Computed properties of BeMg4S5 (R3m)

BeMg4S5 was modelled from BeZn4S5 (R3m; itself made from ZnS by substitution) by replacing Zn by Mg.

VASP relaxed the cell in r2SCAN, with PBE PAW potentials (Be, Mg, S), a 500 eV cutoff, Gaussian smearing of 0.1 eV. That geometry also served for the hybrid HSE06 (VASP). A copy was also relaxed with PBEsol (VASP).

Computing times, on virtual CPUs of a shared Intel Xeon server
Method | k-points | One run
r2SCAN (VASP) | 9×9×9 | 2.6 min on 8 CPUs
PBEsol (VASP) | 9×9×9 | 4.7 min on 1 CPU
HSE06 (VASP) | 5×5×5 | 7.7 min on 16 CPUs
One run is the wall time to compute the 10-atom cell from scratch, at fixed geometry with those k-points, plus any analysis of its bands, orbitals and charges, which differs between methods.

The formation energy's elemental references include the S8 molecule.

The crystal is trigonal (R3m). Its primitive cell in JSON:
{"lattice_angstrom": [[1.9412, 3.3623, 0.0], [-1.9412, 3.3623, 0.0], [0.0, -2.2415, 16.0363]], "species": ["Be", "S", "S", "S", "S", "S", "Mg", "Mg", "Mg", "Mg"], "fractional": [[0.8013, 0.8013, 0.4039], [0.0521, 0.0521, 0.1563], [0.455, 0.455, 0.3651], [0.8446, 0.8446, 0.5337], [0.2468, 0.2468, 0.7403], [0.6494, 0.6494, 0.9483], [0.0016, 0.0016, 0.0047], [0.4042, 0.4042, 0.2126], [0.1962, 0.1962, 0.5885], [0.5989, 0.5989, 0.7966]]}

Mg has 4 S at 2.41 to 2.45 Å; Be has 4 S at 2.08 to 2.33 Å.

Property | r2SCAN | HSE06 | PBEsol
Band gap (eV) | 4.05 | 4.58 | 3.37
Formation energy (eV/atom) | −1.500 | n/a | −1.280
Volume per atom (Å³) | 20.93 | n/a | 20.81
Harmonic-mean electron mass (m_e) | 0.431 | n/a | n/a
Harmonic-mean hole mass (m_e) | 0.76 | n/a | 0.68

In r2SCAN the valence edge is mainly S p.

At 0 K, the machine-learned potential PET-OMat-S finds no imaginary vibration in a supercell of 40 atoms.